Relaxed structures: Ge4Si5C3

Biaxial strain was applied to Ge4Si5C3 in the (0001) plane. Positive strain is tensile. Indices refer to the conventional cell of the ordered crystal (P3m1). The atoms and the rest of the lattice relaxed, so that the only stress is the imposed one.

Ge4Si5C3 (P3m1), relaxed in r2SCAN (VASP):
{"group": "P3m1", "cell": {"a": 3.534, "c": 17.635}, "sites": [["C", "1b", "1/3", "2/3", 0.4231], ["C", "1c", "2/3", "1/3", 0.5713], ["C", "1c", "2/3", "1/3", 0.9644], ["Ge", "1a", 0, 0, 0.1287], ["Ge", "1b", "1/3", "2/3", 0.7905], ["Ge", "1b", "1/3", "2/3", 0.9283], ["Ge", "1c", "2/3", "1/3", 0.458], ["Si", "1a", 0, 0, 0.2618], ["Si", "1a", 0, 0, 0.6022], ["Si", "1a", 0, 0, 0.7347], ["Si", "1b", "1/3", "2/3", 0.3156], ["Si", "1c", "2/3", "1/3", 0.0714]]}

Ge4Si5C3 (P3m1), relaxed in PBEsol (GPAW):
{"group": "P3m1", "cell": {"a": 3.51, "c": 17.78}, "sites": [["C", "1b", "1/3", "2/3", 0.4238], ["C", "1c", "2/3", "1/3", 0.5707], ["C", "1c", "2/3", "1/3", 0.9643], ["Ge", "1a", 0, 0, 0.1299], ["Ge", "1b", "1/3", "2/3", 0.7918], ["Ge", "1b", "1/3", "2/3", 0.9293], ["Ge", "1c", "2/3", "1/3", 0.4578], ["Si", "1a", 0, 0, 0.2622], ["Si", "1a", 0, 0, 0.6003], ["Si", "1a", 0, 0, 0.732], ["Si", "1b", "1/3", "2/3", 0.317], ["Si", "1c", "2/3", "1/3", 0.0707]]}

Ge4Si5C3 (P3m1), -0.8% biaxial strain in the (0001) plane, relaxed in r2SCAN (VASP):
{"group": "P3m1", "cell": {"a": 3.505, "c": 17.699}, "sites": [["C", "1b", "1/3", "2/3", 0.4231], ["C", "1c", "2/3", "1/3", 0.571], ["C", "1c", "2/3", "1/3", 0.9646], ["Ge", "1a", 0, 0, 0.1291], ["Ge", "1b", "1/3", "2/3", 0.7911], ["Ge", "1b", "1/3", "2/3", 0.9285], ["Ge", "1c", "2/3", "1/3", 0.4581], ["Si", "1a", 0, 0, 0.2615], ["Si", "1a", 0, 0, 0.602], ["Si", "1a", 0, 0, 0.734], ["Si", "1b", "1/3", "2/3", 0.316], ["Si", "1c", "2/3", "1/3", 0.0711]]}

Ge4Si5C3 (P3m1), -0.8% biaxial strain in the (0001) plane, relaxed in PBEsol (GPAW):
{"group": "P3m1", "cell": {"a": 3.482, "c": 17.864}, "sites": [["C", "1b", "1/3", "2/3", 0.4238], ["C", "1c", "2/3", "1/3", 0.5703], ["C", "1c", "2/3", "1/3", 0.9646], ["Ge", "1a", 0, 0, 0.1304], ["Ge", "1b", "1/3", "2/3", 0.7924], ["Ge", "1b", "1/3", "2/3", 0.9294], ["Ge", "1c", "2/3", "1/3", 0.458], ["Si", "1a", 0, 0, 0.2619], ["Si", "1a", 0, 0, 0.6001], ["Si", "1a", 0, 0, 0.7313], ["Si", "1b", "1/3", "2/3", 0.3175], ["Si", "1c", "2/3", "1/3", 0.0704]]}

Ge4Si5C3 (P3m1), +0.8% biaxial strain in the (0001) plane, relaxed in r2SCAN (VASP):
{"group": "P3m1", "cell": {"a": 3.562, "c": 17.584}, "sites": [["C", "1b", "1/3", "2/3", 0.423], ["C", "1c", "2/3", "1/3", 0.5715], ["C", "1c", "2/3", "1/3", 0.9643], ["Ge", "1a", 0, 0, 0.1282], ["Ge", "1b", "1/3", "2/3", 0.79], ["Ge", "1b", "1/3", "2/3", 0.9284], ["Ge", "1c", "2/3", "1/3", 0.4579], ["Si", "1a", 0, 0, 0.262], ["Si", "1a", 0, 0, 0.6024], ["Si", "1a", 0, 0, 0.7353], ["Si", "1b", "1/3", "2/3", 0.3151], ["Si", "1c", "2/3", "1/3", 0.0717]]}

Ge4Si5C3 (P3m1), +0.8% biaxial strain in the (0001) plane, relaxed in PBEsol (GPAW):
{"group": "P3m1", "cell": {"a": 3.538, "c": 17.703}, "sites": [["C", "1b", "1/3", "2/3", 0.4239], ["C", "1c", "2/3", "1/3", 0.5711], ["C", "1c", "2/3", "1/3", 0.9641], ["Ge", "1a", 0, 0, 0.1294], ["Ge", "1b", "1/3", "2/3", 0.7911], ["Ge", "1b", "1/3", "2/3", 0.929], ["Ge", "1c", "2/3", "1/3", 0.4578], ["Si", "1a", 0, 0, 0.2625], ["Si", "1a", 0, 0, 0.6007], ["Si", "1a", 0, 0, 0.7329], ["Si", "1b", "1/3", "2/3", 0.3166], ["Si", "1c", "2/3", "1/3", 0.0709]]}

Ge4Si5C3 (P3m1), +1.6% biaxial strain in the (0001) plane, relaxed in r2SCAN (VASP):
{"group": "P3m1", "cell": {"a": 3.59, "c": 17.538}, "sites": [["C", "1b", "1/3", "2/3", 0.4229], ["C", "1c", "2/3", "1/3", 0.5716], ["C", "1c", "2/3", "1/3", 0.9643], ["Ge", "1a", 0, 0, 0.1278], ["Ge", "1b", "1/3", "2/3", 0.7898], ["Ge", "1b", "1/3", "2/3", 0.9287], ["Ge", "1c", "2/3", "1/3", 0.4578], ["Si", "1a", 0, 0, 0.2622], ["Si", "1a", 0, 0, 0.6026], ["Si", "1a", 0, 0, 0.7358], ["Si", "1b", "1/3", "2/3", 0.3146], ["Si", "1c", "2/3", "1/3", 0.072]]}

Ge4Si5C3 (P3m1), +1.6% biaxial strain in the (0001) plane, relaxed in PBEsol (GPAW):
{"group": "P3m1", "cell": {"a": 3.566, "c": 17.633}, "sites": [["C", "1b", "1/3", "2/3", 0.4239], ["C", "1c", "2/3", "1/3", 0.5714], ["C", "1c", "2/3", "1/3", 0.9638], ["Ge", "1a", 0, 0, 0.1289], ["Ge", "1b", "1/3", "2/3", 0.7905], ["Ge", "1b", "1/3", "2/3", 0.9289], ["Ge", "1c", "2/3", "1/3", 0.4578], ["Si", "1a", 0, 0, 0.2627], ["Si", "1a", 0, 0, 0.601], ["Si", "1a", 0, 0, 0.7337], ["Si", "1b", "1/3", "2/3", 0.3162], ["Si", "1c", "2/3", "1/3", 0.0711]]}

Ge4Si5C3 (P3m1), +1.6% biaxial strain in the (0001) plane, other dimensions held, relaxed in r2SCAN (VASP):
{"group": "P3m1", "cell": {"a": 3.59, "c": 17.635}, "sites": [["C", "1b", "1/3", "2/3", 0.4227], ["C", "1c", "2/3", "1/3", 0.5713], ["C", "1c", "2/3", "1/3", 0.9646], ["Ge", "1a", 0, 0, 0.1279], ["Ge", "1b", "1/3", "2/3", 0.7898], ["Ge", "1b", "1/3", "2/3", 0.9287], ["Ge", "1c", "2/3", "1/3", 0.4578], ["Si", "1a", 0, 0, 0.2622], ["Si", "1a", 0, 0, 0.6026], ["Si", "1a", 0, 0, 0.7357], ["Si", "1b", "1/3", "2/3", 0.3147], ["Si", "1c", "2/3", "1/3", 0.072]]}

Ge4Si5C3 (P3m1), +1.6% biaxial strain in the (0001) plane, other dimensions held, relaxed in PBEsol (GPAW):
{"group": "P3m1", "cell": {"a": 3.566, "c": 17.779}, "sites": [["C", "1b", "1/3", "2/3", 0.4235], ["C", "1c", "2/3", "1/3", 0.571], ["C", "1c", "2/3", "1/3", 0.9643], ["Ge", "1a", 0, 0, 0.1291], ["Ge", "1b", "1/3", "2/3", 0.7907], ["Ge", "1b", "1/3", "2/3", 0.9291], ["Ge", "1c", "2/3", "1/3", 0.4578], ["Si", "1a", 0, 0, 0.2627], ["Si", "1a", 0, 0, 0.601], ["Si", "1a", 0, 0, 0.7335], ["Si", "1b", "1/3", "2/3", 0.3163], ["Si", "1c", "2/3", "1/3", 0.0711]]}
